Relaxed structures: Ba2NiLi

In Ba2NiLi, every Ni atom was replaced by Fe or Pd. Each began in the structure of Ba2NiLi, and the atoms and the lattice relaxed within its symmetry.

Ba2NiLi (R3m), relaxed in vdW-DF-C09 (SIESTA):
{"group": "R3m", "cell": {"a": 4.291, "c": 23.854}, "sites": [["Ba", "3a", 0, 0, 0.1731], ["Ba", "3a", 0, 0, 0.9959], ["Li", "3a", 0, 0, 0.7514], ["Ni", "3a", 0, 0, 0.4177]]}

Ba2FeLi (R3m), spin-polarized, not the ground state, relaxed in PBEsol (our DFT code):
{"group": "R3m", "cell": {"a": 4.524, "c": 24.389}, "sites": [["Ba", "3a", 0, 0, 0.1723], ["Ba", "3a", 0, 0, 0.9968], ["Fe", "3a", 0, 0, 0.4177], ["Li", "3a", 0, 0, 0.7514]]}

Ba2FeLi (R3m), spin-polarized, not the ground state, relaxed in HSE06 (our DFT code):
{"group": "R3m", "cell": {"a": 4.89, "c": 25.549}, "sites": [["Ba", "3a", 0, 0, 0.1717], ["Ba", "3a", 0, 0, 0.9974], ["Fe", "3a", 0, 0, 0.4177], ["Li", "3a", 0, 0, 0.7512]]}

Ba2PdLi (R3m), relaxed in PBEsol (our DFT code):
{"group": "R3m", "cell": {"a": 4.503, "c": 24.533}, "sites": [["Ba", "3a", 0, 0, 0.1709], ["Ba", "3a", 0, 0, 0.9984], ["Li", "3a", 0, 0, 0.7513], ["Pd", "3a", 0, 0, 0.4176]]}

Ba2PdLi (R3m), relaxed in HSE06 (our DFT code):
{"group": "R3m", "cell": {"a": 4.634, "c": 25.409}, "sites": [["Ba", "3a", 0, 0, 0.1696], ["Ba", "3a", 0, 0, 0.9997], ["Li", "3a", 0, 0, 0.7512], ["Pd", "3a", 0, 0, 0.4176]]}

Ba2PdLi (R3m), relaxed in vdW-DF-C09 (SIESTA):
{"group": "R3m", "cell": {"a": 4.404, "c": 24.427}, "sites": [["Ba", "3a", 0, 0, 0.1737], ["Ba", "3a", 0, 0, 0.9953], ["Li", "3a", 0, 0, 0.7515], ["Pd", "3a", 0, 0, 0.4176]]}

Ba2PdLi (R3m), held on the lattice of Ba2NiLi, relaxed in r2SCAN (our DFT code):
{"group": "R3m", "cell": {"a": 4.536, "c": 25.153}, "sites": [["Ba", "3a", 0, 0, 0.1708], ["Ba", "3a", 0, 0, 0.9985], ["Li", "3a", 0, 0, 0.7512], ["Pd", "3a", 0, 0, 0.4176]]}

Ba2PdLi (R3m), held on the lattice of Ba2NiLi, relaxed in PBEsol (our DFT code):
{"group": "R3m", "cell": {"a": 4.413, "c": 24.296}, "sites": [["Ba", "3a", 0, 0, 0.1726], ["Ba", "3a", 0, 0, 0.9966], ["Li", "3a", 0, 0, 0.7513], ["Pd", "3a", 0, 0, 0.4175]]}

Ba2PdLi (R3m), held on the lattice of Ba2NiLi, relaxed in HSE06 (our DFT code):
{"group": "R3m", "cell": {"a": 4.557, "c": 25.163}, "sites": [["Ba", "3a", 0, 0, 0.1711], ["Ba", "3a", 0, 0, 0.9981], ["Li", "3a", 0, 0, 0.7512], ["Pd", "3a", 0, 0, 0.4176]]}
